Relaxed structures: MgGa2Se2Te2

In MgGa2Se2Te2, one Mg atom in 5 was replaced by Al, Ca or Cu. All runs used one cell of 35 atoms, in which the atoms and the lattice relaxed.

Al substituting for Mg in MgGa2Se2Te2 (P1), 1 in 5, relaxed in r2SCAN:
35
Lattice="2.851 8.8516 -5.8689 8.72 -3.0924 -5.7834 -8.819 2.8831 -5.7937" pbc="T T T"
Ga 2.964 5.964 -14.571
Te 1.286 7.478 -13.219
Se 4.273 4.445 -13.051
Al 5.745 5.81 -11.686
Ga -3.044 9.013 -11.685
Mg -0.128 5.663 -11.618
Ga 2.911 2.961 -11.532
Se 7.217 4.509 -10.29
Se -4.324 10.468 -10.206
Se 1.465 4.332 -10.093
Te -1.719 7.411 -10.085
Te 4.23 7.36 -10.121
Te 4.139 1.323 -9.902
Te -1.681 1.373 -9.93
Ga 0.008 8.89 -8.801
Ga 0.026 2.942 -8.698
Ga 5.86 2.955 -8.722
Te -7.304 4.697 -7.474
Te 4.271 -1.402 -7.366
Te -1.539 4.638 -7.425
Te 4.266 4.638 -7.417
Se 1.4 7.439 -7.435
Se -4.44 1.419 -7.32
Se 1.348 1.436 -7.28
Se 7.156 1.362 -7.33
Ga -0.037 6.181 -5.926
Ga -0.074 0.115 -5.817
Ga 5.817 0.086 -5.753
Mg -2.948 2.87 -5.769
Mg 2.833 2.907 -5.757
Mg -8.779 2.961 -5.845
Se -1.369 1.474 -4.253
Se 4.445 1.486 -4.299
Te 1.249 4.657 -4.213
Ga 3.066 0.073 -2.887

Al substituting for Mg in MgGa2Se2Te2 (P1), 1 in 5, relaxed in PBEsol:
35
Lattice="2.8099 8.7334 -5.8411 8.5896 -3.0275 -5.7226 -8.7055 2.8448 -5.7725" pbc="T T T"
Ga 2.907 5.903 -14.473
Te 1.205 7.439 -13.167
Se 4.231 4.347 -12.984
Mg -0.139 5.598 -11.555
Al 5.648 5.741 -11.59
Ga -3.001 8.91 -11.62
Ga 2.846 2.943 -11.454
Se 7.14 4.494 -10.158
Se -4.233 10.383 -10.125
Se 1.474 4.346 -9.993
Te 4.113 7.245 -10.019
Te -1.753 7.283 -9.993
Te -1.719 1.347 -9.848
Te 4.029 1.296 -9.804
Ga 0.005 8.774 -8.754
Ga 5.765 2.93 -8.662
Ga 0.018 2.916 -8.649
Te -7.251 4.68 -7.471
Te -1.565 4.625 -7.421
Te 4.168 4.629 -7.399
Se 1.41 7.291 -7.425
Te 4.162 -1.326 -7.318
Se 7.094 1.312 -7.326
Se -4.344 1.361 -7.321
Se 1.356 1.377 -7.28
Ga -0.032 6.086 -5.884
Ga -0.081 0.131 -5.773
Mg -2.903 2.831 -5.751
Mg -8.665 2.916 -5.83
Ga 5.732 0.115 -5.711
Mg 2.781 2.871 -5.733
Se -1.316 1.511 -4.186
Se 4.417 1.537 -4.237
Te 1.185 4.547 -4.145
Ga 3.028 0.082 -2.866

Ca substituting for Mg in MgGa2Se2Te2 (P1), 1 in 5, relaxed in r2SCAN:
35
Lattice="2.8837 9.0377 -5.57 9.0361 -3.2724 -5.5521 -9.213 2.9541 -5.6229" pbc="T T T"
Ga 2.873 5.83 -13.99
Se 4.181 4.226 -12.722
Te 1.352 7.56 -12.705
Ga 2.793 2.997 -11.167
Ga -3.27 9.176 -11.235
Mg 11.874 5.727 -11.1
Mg -0.222 5.845 -11.125
Ca 5.781 5.675 -10.901
Se -4.7 10.519 -9.779
Se 1.432 4.405 -9.707
Te -1.79 1.443 -9.609
Te 4.298 1.468 -9.614
Se 7.744 4.188 -9.56
Te -1.843 7.642 -9.647
Te 4.108 7.762 -9.502
Ga -0.041 2.981 -8.395
Ga -0.097 9.153 -8.376
Ga 6.145 2.858 -8.331
Te 4.557 4.64 -7.21
Te -1.615 4.687 -7.17
Te 4.518 -1.443 -7.107
Se -4.771 1.521 -7.123
Se 1.325 1.451 -7.083
Te -7.727 4.726 -7.1
Se 1.266 7.588 -7.067
Se 7.464 1.363 -6.96
Mg 2.976 2.878 -5.651
Ga -0.128 0.164 -5.614
Mg -3.204 2.951 -5.618
Ga -0.07 6.143 -5.626
Ga 5.998 0.038 -5.548
Se -1.563 1.535 -4.195
Se 4.587 1.478 -4.152
Te 1.375 4.594 -4.106
Ga 3.08 0.151 -2.77

Ca substituting for Mg in MgGa2Se2Te2 (P1), 1 in 5, relaxed in PBEsol:
35
Lattice="2.8293 8.9354 -5.5018 8.9384 -3.2502 -5.4706 -9.1295 2.9396 -5.57" pbc="T T T"
Ga 2.832 5.767 -13.817
Se 4.174 4.158 -12.588
Te 1.278 7.501 -12.582
Ga -3.265 9.099 -11.13
Ga 2.757 2.981 -11.02
Mg -0.258 5.767 -10.996
Ca 5.646 5.561 -10.645
Se -4.645 10.462 -9.655
Se 1.436 4.41 -9.552
Te -1.82 1.4 -9.468
Te -1.903 7.534 -9.527
Te 4.198 1.418 -9.445
Se 7.7 4.158 -9.395
Te 4.001 7.69 -9.338
Ga -0.058 2.954 -8.3
Ga -0.156 9.053 -8.272
Ga 6.09 2.795 -8.221
Te 4.482 4.609 -7.184
Se -4.695 1.492 -7.111
Te -1.649 4.674 -7.123
Te 4.379 -1.455 -6.99
Se 1.321 1.395 -7.041
Te -7.689 4.737 -7.047
Se 1.256 7.468 -7.047
Se 7.415 1.259 -6.909
Mg 2.937 2.84 -5.605
Mg -3.196 2.927 -5.558
Ga -0.077 6.076 -5.569
Ga 5.909 0.011 -5.473
Ga -0.155 0.18 -5.542
Mg 2.778 8.888 -5.494
Se 4.583 1.52 -4.079
Se -1.546 1.572 -4.103
Te 1.33 4.51 -4.033
Ga 3.058 0.181 -2.737

Cu substituting for Mg in MgGa2Se2Te2 (P1), 1 in 5, relaxed in r2SCAN:
35
Lattice="2.8617 8.7764 -5.6172 8.8195 -3.1643 -5.6505 -8.9724 2.8154 -5.668" pbc="T T T"
Ga 2.92 5.642 -14.061
Te 1.306 7.338 -12.857
Se 4.316 4.213 -12.677
Ga 2.83 2.853 -11.316
Mg -0.199 5.599 -11.276
Cu 5.746 5.636 -11.314
Ga -3.141 8.849 -11.298
Mg 11.659 5.593 -11.247
Se 7.309 4.35 -9.952
Te 4.333 7.23 -9.857
Te -1.754 1.352 -9.752
Se 1.462 4.233 -9.839
Se -4.484 10.227 -9.805
Te 4.218 1.31 -9.693
Te -1.771 7.307 -9.706
Ga -0.008 2.852 -8.478
Ga 5.932 2.931 -8.521
Ga -0.063 8.836 -8.422
Se -4.557 1.344 -7.159
Se 7.25 1.375 -7.156
Te -7.477 4.52 -7.234
Te -1.561 4.536 -7.209
Te 4.342 4.57 -7.214
Te 4.27 -1.484 -7.125
Se 1.345 1.339 -7.128
Se 1.343 7.326 -7.141
Ga 5.815 0.081 -5.673
Ga -0.089 0.028 -5.644
Mg -3.042 2.782 -5.642
Mg 2.838 2.824 -5.627
Ga -0.106 6.061 -5.642
Se -1.424 1.431 -4.152
Se 4.497 1.474 -4.177
Te 1.294 4.531 -4.04
Ga 3.058 0.03 -2.846

Cu substituting for Mg in MgGa2Se2Te2 (P1), 1 in 5, relaxed in PBEsol:
35
Lattice="2.8087 8.6276 -5.5899 8.6876 -3.1192 -5.6204 -8.8495 2.773 -5.6541" pbc="T T T"
Ga 2.871 5.541 -13.998
Te 1.234 7.241 -12.83
Se 4.301 4.105 -12.653
Ga 2.788 2.802 -11.26
Cu 5.637 5.521 -11.269
Ga -3.112 8.706 -11.255
Mg -0.216 5.488 -11.225
Mg 11.466 5.483 -11.192
Se 7.204 4.334 -9.89
Se 1.476 4.206 -9.76
Te 4.237 7.056 -9.79
Te -1.783 1.292 -9.685
Se -4.394 10.11 -9.738
Te 4.113 1.239 -9.61
Te -1.801 7.148 -9.638
Ga 5.838 2.884 -8.476
Ga -0.015 2.798 -8.443
Ga -0.082 8.7 -8.388
Se -4.454 1.275 -7.179
Se 7.173 1.3 -7.161
Te -7.409 4.49 -7.235
Te -1.585 4.494 -7.209
Te 4.223 4.531 -7.205
Se 1.347 7.164 -7.157
Te 4.145 -1.437 -7.118
Se 1.363 1.264 -7.139
Ga -0.092 0.02 -5.615
Ga 5.712 0.073 -5.65
Mg -3.006 2.724 -5.62
Mg 2.775 2.767 -5.596
Ga -0.118 5.973 -5.619
Se -1.361 1.454 -4.104
Se 4.464 1.496 -4.125
Te 1.224 4.431 -3.988
Ga 3.011 0.025 -2.831
